Relaxed structures: In6P5As

One point defect at a time was put into In6P5As: P vacancy (site 1 of 3); P vacancy (site 3 of 3); In vacancy (site 2 of 4). The perfect cell has 24 atoms. Its lattice was held, and the atoms relaxed.

A neutral P vacancy (site 1 of 3) in In6P5As (Pmm2), 24-atom cell, spin-polarized, relaxed in r2SCAN:
{"group": "Amm2", "cell": {"a": 12.609, "b": 8.401, "c": 11.869}, "sites": [["As", "4e", 0.5, 0.2497, 0.8751], ["In", "2b", 0.5, 0, 0.0092], ["In", "2b", 0.5, 0, 0.5072], ["In", "4c", 0.1401, 0, 0.0068], ["In", "4c", 0.165, 0, 0.4968], ["In", "4d", 0, 0.2427, 0.2402], ["In", "8f", 0.3264, 0.2492, 0.75], ["P", "2a", 0, 0, 0.6226], ["P", "4c", 0.3204, 0, 0.1245], ["P", "4c", 0.3294, 0, 0.6251], ["P", "8f", 0.1599, 0.2488, 0.8749]]}

A neutral P vacancy (site 1 of 3) in In6P5As (Pmm2), 24-atom cell, spin-polarized, relaxed in PBEsol (doubtful):
{"group": "Amm2", "cell": {"a": 12.553, "b": 8.363, "c": 11.809}, "sites": [["As", "4e", 0.5, 0.2492, 0.8759], ["In", "2b", 0.5, 0, 0.011], ["In", "2b", 0.5, 0, 0.5079], ["In", "4c", 0.1419, 0, 0.0072], ["In", "4c", 0.1645, 0, 0.4962], ["In", "4d", 0, 0.238, 0.2365], ["In", "8f", 0.3259, 0.2483, 0.7508], ["P", "2a", 0, 0, 0.6228], ["P", "4c", 0.3207, 0, 0.1259], ["P", "4c", 0.329, 0, 0.6249], ["P", "8f", 0.1584, 0.2486, 0.8744]]}

A neutral P vacancy (site 3 of 3) in In6P5As (Pmm2), 24-atom cell, relaxed in r2SCAN:
23
Lattice="-4.2006 0 -5.9345 4.2006 0 -5.9345 0 -12.6091 0" pbc="T T T"
In -0.013 -0.027 -11.847
In 0.103 -4.357 -11.659
In -2.1 -6.326 -8.89
In -2.1 -2.133 -8.871
In 2.1 -1.9 -8.597
As 0.148 -6.272 -7.545
P 0.011 -10.562 -7.44
P -0.064 -2.211 -7.287
In 0.041 -8.437 -6
In 0.013 -0.027 -5.912
In -0.103 -4.357 -5.724
P -2.1 -8.329 -4.562
P 2.1 -8.434 -4.463
P 2.1 -4.211 -4.409
P -2.1 -0.019 -4.423
P 2.1 -0.031 -4.418
In -2.1 -5.879 -3.543
In 2.1 -10.512 -2.973
In -2.1 -10.416 -3.008
As -0.148 -6.272 -1.611
P -0.011 -10.562 -1.505
P 0.064 -2.211 -1.353
In -0.041 -8.437 -0.066

A neutral P vacancy (site 3 of 3) in In6P5As (Pmm2), 24-atom cell, relaxed in PBEsol:
23
Lattice="-4.1814 0 -5.9044 4.1814 0 -5.9044 0 -12.5535 0" pbc="T T T"
In 0.112 -4.337 -11.595
In -2.091 -6.297 -8.839
In -2.091 -2.123 -8.824
In 2.091 -1.919 -8.566
As 0.161 -6.242 -7.51
P 0.011 -10.515 -7.401
P -0.065 -2.209 -7.247
In 0.041 -8.401 -5.966
In 0.015 -0.031 -5.885
In 4.166 -0.031 -5.885
In -0.112 -4.337 -5.691
P -2.091 -8.277 -4.532
P 2.091 -8.393 -4.437
P 2.091 -4.194 -4.387
P -2.091 -0.023 -4.4
P 2.091 -0.031 -4.394
In -2.091 -5.822 -3.544
In 2.091 -10.465 -2.957
In -2.091 -10.37 -2.994
As -0.161 -6.242 -1.606
P -0.011 -10.515 -1.497
P 0.065 -2.209 -1.343
In -0.041 -8.401 -0.062

A neutral In vacancy (site 2 of 4) in In6P5As (Pmm2), 24-atom cell, relaxed in r2SCAN:
23
Lattice="-4.2006 0 -5.9345 4.2006 0 -5.9345 0 -12.6091 0" pbc="T T T"
In -2.1 -10.548 -8.892
In -2.1 -2.08 -8.87
P 0.071 -2.07 -7.504
P -0.004 -10.559 -7.406
As 0 -6.278 -7.394
In -4.194 -8.475 -5.925
In -0.007 -8.475 -5.925
In -4.163 -4.054 -5.912
In -0.037 -4.054 -5.912
In -4.16 -0.073 -5.913
In -0.04 -0.073 -5.913
P 2.1 -4.153 -4.476
P 2.1 -0.01 -4.472
P -2.1 -8.45 -4.418
P 2.1 -8.442 -4.445
P -2.1 -3.994 -4.372
P -2.1 -0.185 -4.365
In 2.1 -6.281 -3.057
In -2.1 -6.209 -3.089
In -2.1 -10.635 -2.976
P -0.071 -2.07 -1.569
P 0.004 -10.559 -1.472
As 0 -6.278 -1.46

A neutral In vacancy (site 2 of 4) in In6P5As (Pmm2), 24-atom cell, relaxed in PBEsol:
23
Lattice="-4.1814 0 -5.9044 4.1814 0 -5.9044 0 -12.5535 0" pbc="T T T"
In -2.091 -10.508 -8.848
In -2.091 -2.071 -8.803
P 0.123 -2.06 -7.503
P -0.003 -10.526 -7.368
As 0.002 -6.238 -7.353
In -4.173 -8.441 -5.896
In -0.008 -8.441 -5.896
In -4.135 -4.015 -5.878
In -0.047 -4.015 -5.878
In -4.132 -0.09 -5.882
In -0.05 -0.09 -5.882
P 2.091 -4.125 -4.455
P 2.091 -0.019 -4.451
P -2.091 -8.411 -4.388
P 2.091 -8.406 -4.422
P -2.091 -3.886 -4.315
P -2.091 -0.273 -4.312
In -2.091 -6.15 -3.088
In -2.091 -10.618 -2.975
In 2.091 -6.248 -3.044
P -0.123 -2.06 -1.598
P 0.003 -10.526 -1.464
As -0.002 -6.238 -1.448
